Relaxed structures: WPt4

Films of WPt4 with (110) faces were cut to different thicknesses. Each has the bulk's composition, and bare surfaces. Indices refer to the conventional cell of the ordered crystal (I4/m). On the cubic axes of the simpler crystal in which W and Pt aren't told apart, (110) is of the type {210}. The in-plane lattice was held at the bulk's, and all atoms relaxed.

The (110) surface of WPt4 (I4/m), 4.4 Å film, relaxed in r2SCAN:
5
Lattice="4.8281 0.0031 0 -1.579 3.5682 0 0 0 16.4916" pbc="T T F"
Pt 0.659 0.292 6.624
Pt 1.585 2.835 7.372
W -0.789 1.784 8.246
Pt 1.664 0.736 9.12
Pt 2.59 3.279 9.867

The (110) surface of WPt4 (I4/m), 4.4 Å film, relaxed in PBEsol:
5
Lattice="4.8035 0.0005 0 -1.5728 3.5542 0 0 0 16.4916" pbc="T T F"
Pt 0.669 0.296 6.636
Pt 1.579 2.824 7.375
W -0.786 1.777 8.246
Pt 1.652 0.731 9.117
Pt 2.561 3.259 9.855

The (110) surface of WPt4 (I4/m), 8.8 Å film, relaxed in r2SCAN:
10
Lattice="4.8281 0.0031 0 -1.579 3.5682 0 0 0 20.8842" pbc="T T F"
Pt 0.774 0.343 6.651
Pt 1.702 2.887 7.418
W -0.774 1.791 8.216
Pt 1.662 0.735 9.138
Pt 2.491 3.236 10.027
Pt -0.032 2.119 10.857
Pt 2.377 1.052 11.747
W 3.234 3.565 12.668
Pt 0.757 2.469 13.466
Pt 3.264 1.445 14.233

The (110) surface of WPt4 (I4/m), 8.8 Å film, relaxed in PBEsol:
10
Lattice="4.8035 0.0005 0 -1.5728 3.5542 0 0 0 20.8842" pbc="T T F"
Pt 0.773 0.342 6.668
Pt 1.684 2.87 7.433
W -0.773 1.783 8.223
Pt 1.648 0.729 9.145
Pt 2.474 3.22 10.027
Pt -0.03 2.112 10.857
Pt 2.369 1.048 11.74
W 3.217 3.549 12.661
Pt 0.76 2.462 13.451
Pt 3.244 1.436 14.216

The (110) surface of WPt4 (I4/m), 13.2 Å film, relaxed in r2SCAN:
15
Lattice="4.8281 0.0031 0 -1.579 3.5682 0 0 0 25.2768" pbc="T T F"
Pt 0.754 0.333 6.624
Pt 1.681 2.877 7.397
W -0.77 1.793 8.222
Pt 1.646 0.729 9.117
Pt 2.494 3.237 10.001
Pt -0.013 2.128 10.888
Pt 2.444 1.082 11.799
W 0 0 12.638
Pt 0.805 2.49 13.477
Pt 3.262 1.444 14.389
Pt 0.755 0.334 15.275
Pt 1.603 2.843 16.16
W 4.019 1.779 17.055
Pt 1.568 0.694 17.88
Pt 2.495 3.238 18.653

The (110) surface of WPt4 (I4/m), 13.2 Å film, relaxed in PBEsol:
15
Lattice="4.8035 0.0005 0 -1.5728 3.5542 0 0 0 25.2768" pbc="T T F"
Pt 0.754 0.334 6.655
Pt 1.665 2.862 7.424
W -0.77 1.784 8.238
Pt 1.636 0.724 9.138
Pt 2.475 3.22 10.016
Pt -0.012 2.12 10.893
Pt 2.429 1.075 11.802
W 0 0 12.638
Pt 0.801 2.48 13.475
Pt 3.243 1.435 14.383
Pt 0.756 0.335 15.261
Pt 1.595 2.831 16.139
W 4.001 1.771 17.039
Pt 1.566 0.693 17.852
Pt 2.476 3.221 18.622
